Relaxed structures: GeSiO4

In strained GeSiO4, one Ge atom in 4 was replaced by Ga or In. All runs used one cell of 24 atoms, in which the atoms and the lattice normal to the strained plane relaxed.

Ga substituting for Ge in GeSiO4 (Cmmm), under +1.6% of biaxial strain in the (001) plane ({001} on the underlying tetragonal axes), 1 in 4, relaxed in PBE (VASP):
{"group": "Immm", "cell": {"a": 6.224, "b": 6.301, "c": 11.167}, "sites": [["Ga", "2a", 0, 0, 0], ["Ge", "2c", 0, 0, 0.5], ["Ge", "4i", 0, 0, 0.2482], ["O", "4g", 0, 0.3194, 0], ["O", "4h", 0, 0.317, 0.5], ["O", "8l", 0, 0.316, 0.2473], ["O", "8m", 0.2006, 0, 0.3753], ["O", "8m", 0.2092, 0, 0.129], ["Si", "4j", 0, 0.5, 0.1224], ["Si", "4j", 0, 0.5, 0.373]]}

In substituting for Ge in GeSiO4 (Cmmm), under +1.6% of biaxial strain in the (001) plane ({001} on the underlying tetragonal axes), 1 in 4, relaxed in PBE (VASP):
{"group": "Immm", "cell": {"a": 6.224, "b": 6.301, "c": 11.404}, "sites": [["Ge", "2c", 0, 0, 0.5], ["Ge", "4i", 0, 0, 0.2522], ["In", "2a", 0, 0, 0], ["O", "4g", 0, 0.3264, 0], ["O", "4h", 0, 0.318, 0.5], ["O", "8l", 0, 0.3141, 0.244], ["O", "8m", 0.1999, 0, 0.3766], ["O", "8m", 0.2182, 0, 0.139], ["Si", "4j", 0, 0.5, 0.1216], ["Si", "4j", 0, 0.5, 0.3697]]}
